Relaxed structures: NaBiSe2

In NaBiSe2, every Se atom was replaced by S or Te. Each began in the structure of NaBiSe2, and the atoms and the lattice relaxed within its symmetry.

NaBiSe2 (R-3m), relaxed in BEEF-vdW (VASP):
{"group": "R-3m", "cell": {"a": 4.255, "c": 21.312}, "sites": [["Bi", "3b", 0, 0, 0.5], ["Na", "3a", 0, 0, 0], ["Se", "6c", 0, 0, 0.2473]]}

NaBiSe2 (R-3m), relaxed in BLYP (Quantum ESPRESSO):
{"group": "R-3m", "cell": {"a": 4.319, "c": 21.706}, "sites": [["Bi", "3b", 0, 0, 0.5], ["Na", "3a", 0, 0, 0], ["Se", "6c", 0, 0, 0.246]]}

NaBiSe2 (R-3m), relaxed in LDA (CP2K):
{"group": "R-3m", "cell": {"a": 4.143, "c": 20.656}, "sites": [["Bi", "3b", 0, 0, 0.5], ["Na", "3a", 0, 0, 0], ["Se", "6c", 0, 0, 0.248]]}

NaBiS2 (R-3m), relaxed in BEEF-vdW (VASP):
{"group": "R-3m", "cell": {"a": 4.082, "c": 20.391}, "sites": [["Bi", "3b", 0, 0, 0.5], ["Na", "3a", 0, 0, 0], ["S", "6c", 0, 0, 0.2468]]}

NaBiS2 (R-3m), relaxed in BLYP (Quantum ESPRESSO):
{"group": "R-3m", "cell": {"a": 4.148, "c": 20.758}, "sites": [["Bi", "3b", 0, 0, 0.5], ["Na", "3a", 0, 0, 0], ["S", "6c", 0, 0, 0.2457]]}

NaBiTe2 (R-3m), relaxed in BEEF-vdW (VASP):
{"group": "R-3m", "cell": {"a": 4.538, "c": 22.904}, "sites": [["Bi", "3b", 0, 0, 0.5], ["Na", "3a", 0, 0, 0], ["Te", "6c", 0, 0, 0.2468]]}

NaBiTe2 (R-3m), relaxed in BLYP (Quantum ESPRESSO):
{"group": "R-3m", "cell": {"a": 4.62, "c": 23.38}, "sites": [["Bi", "3b", 0, 0, 0.5], ["Na", "3a", 0, 0, 0], ["Te", "6c", 0, 0, 0.2453]]}

NaBiTe2 (R-3m), relaxed in LDA (CP2K):
{"group": "R-3m", "cell": {"a": 4.417, "c": 22.127}, "sites": [["Bi", "3b", 0, 0, 0.5], ["Na", "3a", 0, 0, 0], ["Te", "6c", 0, 0, 0.2475]]}

NaBiS2 (R-3m), held on the lattice of NaBiSe2, relaxed in r2SCAN (our DFT code):
{"group": "R-3m", "cell": {"a": 4.199, "c": 21.146}, "sites": [["Bi", "3b", 0, 0, 0.5], ["Na", "3a", 0, 0, 0], ["S", "6c", 0, 0, 0.2417]]}

NaBiS2 (R-3m), held on the lattice of NaBiSe2, relaxed in PBEsol (our DFT code):
{"group": "R-3m", "cell": {"a": 4.167, "c": 21.05}, "sites": [["Bi", "3b", 0, 0, 0.5], ["Na", "3a", 0, 0, 0], ["S", "6c", 0, 0, 0.2415]]}

NaBiS2 (R-3m), held on the lattice of NaBiSe2, relaxed in BEEF-vdW (VASP):
{"group": "R-3m", "cell": {"a": 4.255, "c": 21.311}, "sites": [["Bi", "3b", 0, 0, 0.5], ["Na", "3a", 0, 0, 0], ["S", "6c", 0, 0, 0.2422]]}

NaBiS2 (R-3m), held on the lattice of NaBiSe2, relaxed in BLYP (Quantum ESPRESSO):
{"group": "R-3m", "cell": {"a": 4.318, "c": 21.711}, "sites": [["Bi", "3b", 0, 0, 0.5], ["Na", "3a", 0, 0, 0], ["S", "6c", 0, 0, 0.241]]}

NaBiS2 (R-3m), held on the lattice of NaBiSe2, relaxed in LDA (CP2K):
{"group": "R-3m", "cell": {"a": 4.143, "c": 20.657}, "sites": [["Bi", "3b", 0, 0, 0.5], ["Na", "3a", 0, 0, 0], ["S", "6c", 0, 0, 0.2432]]}
